Relaxed structures: Mn2CoPd

In Mn2CoPd, every Co atom was replaced by Rh, Ir or Pt. Each began in the structure of Mn2CoPd, and the atoms and the lattice relaxed within its symmetry.

Mn2IrPd (P4/mmm), held on the lattice of Mn2CoPd, spin-polarized, relaxed in PBE (VASP):
{"group": "P4/mmm", "cell": {"a": 2.969, "c": 6.119}, "sites": [["Ir", "1c", 0.5, 0.5, 0], ["Mn", "2g", 0, 0, 0.2461], ["Pd", "1d", 0.5, 0.5, 0.5]]}
